Trigonal ZrV2S3Se3 from first principles

ZrV2S3Se3 was built from HfPt2S3Se3 (P3m1; itself made from PtSe2 by substitution) by replacing Hf by Zr, then replacing Pt by V.

Structure relaxed by r2SCAN+D3(BJ) in our DFT code. Relaxed separately: the hybrid HSE06+D3(BJ) (our DFT code) and rVV10 (our DFT code).

Computing times, on virtual CPUs of a shared AMD EPYC server
Method | k-points | One run
r2SCAN+D3(BJ) (our DFT code) | 10×10×2 | 84 s on 2 CPUs
rVV10 (our DFT code) | 10×10×2 | 68 s on 1 CPU
r2SCAN+D3(BJ)+SOC (VASP) | 10×10×2 | not given
r2SCAN (VASP) | 10×10×2 | not given
M06-SX (VASP) | 6×6×1 | not given
HSE06+D3(BJ) (our DFT code) | 10×10×2 | 3 min on 8 CPUs
One run is the wall time to compute the 9-atom cell from scratch, at fixed geometry with those k-points, plus any analysis of its bands, orbitals and charges, which differs between methods.

r2SCAN+D3(BJ) tends to overstate a metal's moments. The formation energy's elemental references include the S8 molecule. HSE06+D3(BJ) (our DFT code): In tests on layered crystals, this functional made a layer's own lattice about 1% too small, and put the layers about 3% too close. HSE06+D3(BJ) tends to make a metal's bands too wide and its moments too large, so a GGA is often nearer to measurement. The density of states is a broadened average over interpolated bands, and can be 20% or more from the value at the Fermi level itself. Bulk ZrV2S3Se3 was computed with parallel spins. At its relaxed geometry under rVV10, the lower of two antiparallel starts ends within 15 meV per magnetic atom, so the true order is left open.

The crystal is trigonal (P3m1). Its primitive cell in POSCAR format:
ZrV2S3Se3
1.0
3.4832 0 0
-1.7416 3.0165 0
0 0 17.4114
S Se Zr V
3 3 1 2
Direct
0.6667 0.3333 0.2521
0.3333 0.6667 0.4043
0.6667 0.3333 0.9283
0.3333 0.6667 0.0903
0.6667 0.3333 0.5674
0.3333 0.6667 0.7631
0 0 0.6651
0 0 0.0013
0 0 0.3281

At 0 K, r2SCAN+D3(BJ) finds it unstable, with imaginary vibration at the zone centre (down to 134i cm⁻¹).

Property | r2SCAN+D3(BJ) | HSE06+D3(BJ) | rVV10
Formation energy (eV/atom) | −1.123 | −1.129 | −0.955
Spin moment per atom (μB) | 0.24 | 0.23 | 0.24
Volume per atom (Å³) | 20.33 | 19.25 | 20.92
Density of states at E_F (states/eV per atom) | 0.45 | 0.21 | 0.52
Highest phonon at Γ (cm⁻¹) | 337 | n/a | 319

It has no band gap in r2SCAN+D3(BJ), and the states at the Fermi level are mainly V d. It has none in HSE06+D3(BJ) either.